Tetragonal LiAg6Cd from first principles

This crystal was built from LiAu6Cd (P4/mmm; itself made from Au3Cd by substitution) by replacing Au by Ag.

How was it computed?
Structure relaxed by PBEsol in the program Quantum ESPRESSO. Relaxed separately: the machine-learned potential PET-OMat-S.

Computing times, on virtual CPUs of a shared server
Method | k-points | One run
PBEsol (Quantum ESPRESSO) | 10×10×5 | 2.5 min on 8 CPUs
LAK (VASP) | 10×10×5 | not given
PET-OMat-S | n/a | under 1 s on 1 CPU
One run is the wall time to compute the 8-atom cell from scratch, at fixed geometry with those k-points, plus any analysis of its bands, orbitals and charges, which differs between methods.

The density of states is a broadened average over interpolated bands, and can be 20% or more from the value at the Fermi level itself.

What does the calculation predict?
Property | PBEsol | PET-OMat-S
Formation energy (eV/atom) | −0.095 | −0.101
Volume per atom (Å³) | 16.64 | 17.86
Bulk modulus (GPa) | n/a | 71
Density of states at E_F (states/eV per atom) | 0.29 | n/a
Highest phonon at Γ (cm⁻¹) | n/a | 294

It has no band gap in PBEsol, and the states at the Fermi level are mainly Ag p and Ag d.

What is known of its stability?
At 0 K, local-orbital AM05 in the program SIESTA finds no imaginary vibration at the zone centre.

Where are the atoms?
The crystal is tetragonal, P4/mmm (No. 123), with a = 4.058 Å, c = 8.086 Å. Its sites are Li 1b (0, 0, 1/2); Cd 1a (0, 0, 0); Ag 1c (1/2, 1/2, 0), 4i (0, 1/2, 0.257), 1d (1/2, 1/2, 1/2).